Relaxed structures: HfTiS2Se2

A uniaxial stress strained a sheet of HfTiS2Se2 along a shortest lattice vector. Positive strain is tensile. The atoms and the rest of the lattice relaxed, so that the only stress is the imposed one.

A sheet of HfTiS2Se2, +0.8% uniaxial strain along a shortest lattice vector, relaxed in PBE (VASP):
6
Lattice="0 -6.2193 0 3.6296 0 0 0 0 16.0516" pbc="T T F"
Se 1.815 -5.133 6.518
Se 0 -2.118 6.539
Ti 1.815 -3.124 8.122
Hf 0 -0.006 8.176
S 0 -4.067 9.472
S 1.815 -1.1 9.535

A sheet of HfTiS2Se2, +0.8% uniaxial strain along a shortest lattice vector, relaxed in r2SCAN (VASP):
6
Lattice="0 -6.2292 0 3.6339 0 0 0 0 16.0516" pbc="T T F"
Se 1.817 -5.146 6.544
Se 0 -2.121 6.562
Ti 1.817 -3.126 8.112
Hf 0 -0.002 8.172
S 0 -4.078 9.458
S 1.817 -1.1 9.515

A sheet of HfTiS2Se2, +1.6% uniaxial strain along a shortest lattice vector, relaxed in PBE (VASP):
6
Lattice="0 -6.2087 0 3.6584 0 0 0 0 16.0516" pbc="T T F"
Se 1.829 -5.126 6.524
Se 0 -2.116 6.542
Ti 1.829 -3.123 8.122
Hf 0 -0.009 8.177
S 0 -4.054 9.467
S 1.829 -1.093 9.531

A sheet of HfTiS2Se2, +1.6% uniaxial strain along a shortest lattice vector, relaxed in r2SCAN (VASP):
6
Lattice="0 -6.2188 0 3.6628 0 0 0 0 16.0516" pbc="T T F"
Se 1.831 -5.14 6.549
Se 0 -2.121 6.566
Ti 1.831 -3.122 8.113
Hf 0 -0.004 8.172
S 0 -4.067 9.454
S 1.831 -1.094 9.51

A sheet of HfTiS2Se2, +2.4% uniaxial strain along a shortest lattice vector, relaxed in PBE (VASP):
6
Lattice="0 -6.1981 0 3.6872 0 0 0 0 16.0516" pbc="T T F"
Se 1.844 -5.12 6.529
Se 0 -2.114 6.545
Ti 1.844 -3.121 8.123
Hf 0 -0.012 8.177
S 0 -4.043 9.462
S 1.844 -1.086 9.526

A sheet of HfTiS2Se2, +2.4% uniaxial strain along a shortest lattice vector, relaxed in r2SCAN (VASP):
6
Lattice="0 -6.2087 0 3.6916 0 0 0 0 16.0516" pbc="T T F"
Se 1.846 -5.134 6.554
Se 0 -2.12 6.569
Ti 1.846 -3.117 8.114
Hf 0 -0.005 8.172
S 0 -4.057 9.449
S 1.846 -1.088 9.505

A sheet of HfTiS2Se2, +2.4% uniaxial strain along a shortest lattice vector, other dimensions held, relaxed in PBE (VASP):
6
Lattice="0 -6.2295 0 3.6872 0 0 0 0 16.0516" pbc="T T F"
Se 1.844 -5.144 6.533
Se 0 -2.123 6.55
Ti 1.844 -3.135 8.124
Hf 0 -0.011 8.176
S 0 -4.067 9.458
S 1.844 -1.094 9.521

A sheet of HfTiS2Se2, +2.4% uniaxial strain along a shortest lattice vector, other dimensions held, relaxed in r2SCAN (VASP):
6
Lattice="0 -6.2387 0 3.6916 0 0 0 0 16.0516" pbc="T T F"
Se 1.846 -5.157 6.557
Se 0 -2.129 6.573
Ti 1.846 -3.132 8.114
Hf 0 -0.004 8.172
S 0 -4.079 9.445
S 1.846 -1.095 9.501
